Relaxed structures: SrCaZrTiO6

In SrCaZrTiO6, every Sr atom was replaced by Ba or Pb. Each began in the structure of SrCaZrTiO6, and the atoms and the lattice relaxed within its symmetry.

BaCaZrTiO6 (F-43m), unstable to distortion according to a learned potential, relaxed in PBE (Quantum ESPRESSO):
{"group": "F-43m", "cell": {"a": 8.13}, "sites": [["Ba", "4c", 0.25, 0.25, 0.25], ["Ca", "4d", 0.25, 0.25, 0.75], ["O", "24f", 0, 0, 0.2428], ["Ti", "4a", 0, 0, 0], ["Zr", "4b", 0, 0, 0.5]]}

PbCaZrTiO6 (F-43m), unstable to distortion according to a learned potential, relaxed in PBEsol (VASP):
{"group": "F-43m", "cell": {"a": 7.995}, "sites": [["Ca", "4d", 0.25, 0.25, 0.75], ["O", "24f", 0, 0, 0.2426], ["Pb", "4c", 0.25, 0.25, 0.25], ["Ti", "4a", 0, 0, 0], ["Zr", "4b", 0, 0, 0.5]]}

BaCaZrTiO6 (F-43m), held on the lattice of SrCaZrTiO6, relaxed in PBE (Quantum ESPRESSO):
{"group": "F-43m", "cell": {"a": 8.053}, "sites": [["Ba", "4c", 0.25, 0.25, 0.25], ["Ca", "4d", 0.25, 0.25, 0.75], ["O", "24f", 0, 0, 0.2427], ["Ti", "4a", 0, 0, 0], ["Zr", "4b", 0, 0, 0.5]]}

BaCaZrTiO6 (F-43m), held on the lattice of SrCaZrTiO6, relaxed in PBEsol (VASP):
{"group": "F-43m", "cell": {"a": 7.986}, "sites": [["Ba", "4c", 0.25, 0.25, 0.25], ["Ca", "4d", 0.25, 0.25, 0.75], ["O", "24f", 0, 0, 0.2427], ["Ti", "4a", 0, 0, 0], ["Zr", "4b", 0, 0, 0.5]]}
